Crystal record: In2Al2SbAs3 (P-4m2)

This crystal was derived from In2Al2PAs3 (P-4m2; itself made from InAs by substitution) by replacing P by Sb.

HSE06: hybrid DFT (our DFT code), gave the structure
r2SCAN: meta-GGA DFT (our DFT code), relaxed for itself
PET-OMat-S: machine-learned potential, relaxed for itself

Computing times, on virtual CPUs of a shared AMD EPYC server
Method | k-points | One run
HSE06 (our DFT code) | 6×6×2 | 75 s on 2 CPUs
r2SCAN (our DFT code) | 6×6×2 | 40 s on 1 CPU
LAK (VASP) | 6×6×2 | not given
DD-r2SCANH (VASP) | 3×3×1 | not given
PET-OMat-S | n/a | under 1 s on 1 CPU
One run is the wall time to compute the 8-atom cell from scratch, at fixed geometry with those k-points, plus any analysis of its bands, orbitals and charges, which differs between methods. One run of DD-r2SCANH (VASP) leaves out the run for its permittivity.

Spin-orbit coupling is left out of the properties listed below, though the crystal holds Sb.

Property | HSE06 | r2SCAN | PET-OMat-S
Band gap (eV) | 1.03 | 0.77 | n/a
Formation energy (eV/atom) | −0.404 | −0.418 | −0.277
Volume per atom (Å³) | 26.98 | 26.99 | 27.91
Bulk modulus (GPa) | n/a | n/a | 53

In HSE06 the gap is direct. BEEF-vdW typically makes a semiconductor's gap 0.9 eV too narrow. BEEF-vdW in the program VASP disagrees on the band gap, giving 0.07 eV. All-electron PBEsol in the program Elk disagrees on the band gap, giving 0.23 eV. The tight-binding model GFN1-xTB has no result, as it failed a test of convergence.

At 0 K, HSE06 finds no imaginary vibration at the zone centre.

The crystal is tetragonal (P-4m2). Its primitive cell in POSCAR format:
In2Al2SbAs3
1.0
0 -2.9998 2.9998
0 2.9998 2.9998
-11.9946 0 0
Al Sb As In
2 1 3 2
Direct
0.5 0 0.3883
0 0.5 0.6117
0 0 0
0.5 0.5 0.2782
0 0 0.5
0.5 0.5 0.7218
0 0.5 0.1474
0.5 0 0.8526